Trigonal Cs2AuH from first principles

The starting structure is a calculated one from the Alexandria database (agm003616002).

The geometry is from HSE06 (VASP, 520 eV cutoff) under symmetry constraints. Single-point runs followed with WC+SOC (GPAW). Values from r2SCAN (VASP) and the machine-learned potential PET-MAD-S 1.6 follow a separate relaxation.

Computing times, on virtual CPUs of a shared Intel Xeon server
Method | k-points | One run
HSE06 (VASP) | 5×5×5 | not given
r2SCAN (VASP) | 7×7×7 | not given
WC+SOC (GPAW) | 7×7×7 | 5.4 min on 2 CPUs
MS1 (VASP) | 7×7×7 | not given
rSCAN (GPAW) | 7×7×7 | 11 min on 2 CPUs
DD-PBE0 (VASP) | 4×4×4 | not given
PET-MAD-S 1.6 | n/a | under 1 s on 1 CPU
One run is the wall time to compute the 4-atom cell from scratch, at fixed geometry with those k-points, plus any analysis of its bands, orbitals and charges, which differs between methods. One run of DD-PBE0 (VASP) leaves out the run for its permittivity. Semilocal runs correct the energies, forces and stresses of HSE06 (VASP) for a coarse k-mesh, and a single run's time leaves them out.

data_Cs2AuH
_symmetry_space_group_name_H-M 'R-3m'
_symmetry_Int_Tables_number 166
_cell_length_a 4.854
_cell_length_b 4.854
_cell_length_c 24.535
_cell_angle_alpha 90
_cell_angle_beta 90
_cell_angle_gamma 120
loop_
_atom_site_label
_atom_site_fract_x
_atom_site_fract_y
_atom_site_fract_z
H1 0 0 0.5
Cs1 0 0 0.2385
Au1 0 0 0

Property | Method and value
Band gap (eV) | HSE06 gives 2.71, r2SCAN gives 2.20, WC+SOC gives 1.86
Formation energy (eV/atom) | HSE06 gives −0.198, r2SCAN gives −0.275, PET-MAD-S 1.6 gives −0.248
Volume per atom (Å³) | HSE06 gives 41.72, r2SCAN gives 39.93, PET-MAD-S 1.6 gives 39.39
Bulk modulus (GPa) | PET-MAD-S 1.6 gives 9
Harmonic-mean electron mass (m_e) | r2SCAN gives 0.395
Harmonic-mean hole mass (m_e) | r2SCAN gives 0.71
Shear modulus (GPa) | PET-MAD-S 1.6 gives 7

In HSE06 the gap is direct. Local-orbital WC in the program SIESTA disagrees on the harmonic-mean hole mass, giving 0.47 m_e. The hybrid DD-PBE0 in the program VASP disagrees on the band gap, giving 3.52 eV.

At 0 K, PBEsol in the program Quantum ESPRESSO finds no imaginary vibration at the zone centre.